Relaxed structures: YAl2N3

One point defect at a time was put into YAl2N3: Y-on-Al antisite; Y vacancy. The perfect cell has 24 atoms. Its lattice was held, and the atoms relaxed.

A neutral Y-on-Al antisite in YAl2N3 (P-3m1), 24-atom cell, relaxed in PBE (Quantum ESPRESSO):
{"group": "P3m1", "cell": {"a": 6.21, "c": 7.555}, "sites": [["Al", "1b", "1/3", "2/3", 0.3488], ["Al", "3d", 0.0016, 0.5008, 0.6568], ["Al", "3d", 0.3444, 0.1722, 0.3391], ["N", "1a", 0, 0, 0.2018], ["N", "1b", "1/3", "2/3", 0.8057], ["N", "1c", "2/3", "1/3", 0.4996], ["N", "3d", 0.1797, 0.3594, 0.4909], ["N", "3d", 0.3464, 0.1732, 0.8126], ["N", "3d", 0.5009, 0.0019, 0.1975], ["Y", "1a", 0, 0, 0.6388], ["Y", "1c", "2/3", "1/3", 0.0045], ["Y", "3d", 0.1672, 0.3344, 0.0034]]}
